Relaxed structures: Mo2SSe3

Shear strain was applied to Mo2SSe3 between [010] and [001]. The strain is the decrease of the right angle between them, in hundredths of a radian. Indices refer to the conventional cell of the ordered crystal (P2/m). On the hexagonal axes of the simpler crystal in which S and Se aren't told apart, [001] is of the type <0001> and [010] is of the type <11-20>. Only the atoms relaxed in the strained cells.

Mo2SSe3 (P2/m), +1.5% shear strain between [010] and [001], relaxed in r2SCAN+D3(BJ) (VASP):
{"group": "P-1", "cell": {"a": 3.268, "b": 5.656, "c": 12.868, "alpha": 89.51, "beta": 89.14, "gamma": 89.99}, "sites": [["Mo", "2i", 0.0005, 0.3347, 0.7455], ["Mo", "2i", 0.4994, 0.1592, 0.2544], ["S", "2i", 0.493, 0.8269, 0.3715], ["Se", "2i", 0.0065, 0.3319, 0.1255], ["Se", "2i", 0.0079, 0.674, 0.6156], ["Se", "2i", 0.4932, 0.1692, 0.8771]]}

Mo2SSe3 (P2/m), +1.5% shear strain between [010] and [001], relaxed in PBE+D3(BJ) (VASP):
{"group": "P-1", "cell": {"a": 3.245, "b": 5.615, "c": 12.595, "alpha": 89.48, "beta": 89.14, "gamma": 89.99}, "sites": [["Mo", "2i", 0.0008, 0.3351, 0.7455], ["Mo", "2i", 0.499, 0.159, 0.2543], ["S", "2i", 0.4927, 0.8266, 0.375], ["Se", "2i", 0.0062, 0.332, 0.1211], ["Se", "2i", 0.0083, 0.6747, 0.6115], ["Se", "2i", 0.4935, 0.1694, 0.8813]]}

Mo2SSe3 (P2/m), +3% shear strain between [010] and [001], relaxed in r2SCAN+D3(BJ) (VASP):
{"group": "P-1", "cell": {"a": 3.269, "b": 5.656, "c": 12.869, "alpha": 89.51, "beta": 88.28, "gamma": 89.98}, "sites": [["Mo", "2i", 0.0011, 0.6678, 0.2547], ["Mo", "2i", 0.4991, 0.8384, 0.7454], ["S", "2i", 0.4881, 0.8294, 0.3717], ["Se", "2i", 0.0138, 0.6716, 0.6154], ["Se", "2i", 0.0153, 0.3344, 0.1257], ["Se", "2i", 0.4842, 0.1667, 0.8769]]}

Mo2SSe3 (P2/m), +3% shear strain between [010] and [001], relaxed in PBE+D3(BJ) (VASP):
{"group": "P-1", "cell": {"a": 3.245, "b": 5.615, "c": 12.596, "alpha": 89.48, "beta": 88.28, "gamma": 89.98}, "sites": [["Mo", "2i", 0.0016, 0.3331, 0.7455], ["Mo", "2i", 0.4981, 0.161, 0.2542], ["S", "2i", 0.4854, 0.8286, 0.3749], ["Se", "2i", 0.0126, 0.334, 0.1211], ["Se", "2i", 0.0166, 0.6727, 0.6115], ["Se", "2i", 0.4869, 0.1674, 0.8814]]}

Mo2SSe3 (P2/m), +4.5% shear strain between [010] and [001], relaxed in r2SCAN+D3(BJ) (VASP):
{"group": "P-1", "cell": {"a": 3.269, "b": 5.656, "c": 12.871, "alpha": 89.51, "beta": 87.42, "gamma": 89.98}, "sites": [["Mo", "2i", 0.0004, 0.3298, 0.7454], ["Mo", "2i", 0.4993, 0.164, 0.2545], ["S", "2i", 0.48, 0.8318, 0.3717], ["Se", "2i", 0.021, 0.3368, 0.1256], ["Se", "2i", 0.0228, 0.6692, 0.6155], ["Se", "2i", 0.4783, 0.1644, 0.877]]}

Mo2SSe3 (P2/m), +4.5% shear strain between [010] and [001], relaxed in PBE+D3(BJ) (VASP):
{"group": "P-1", "cell": {"a": 3.246, "b": 5.615, "c": 12.598, "alpha": 89.48, "beta": 87.42, "gamma": 89.98}, "sites": [["Mo", "2i", 0.0021, 0.33, 0.7454], ["Mo", "2i", 0.4975, 0.164, 0.2542], ["S", "2i", 0.4783, 0.8317, 0.375], ["Se", "2i", 0.0193, 0.3371, 0.1211], ["Se", "2i", 0.0247, 0.6697, 0.6115], ["Se", "2i", 0.4799, 0.1644, 0.8814]]}
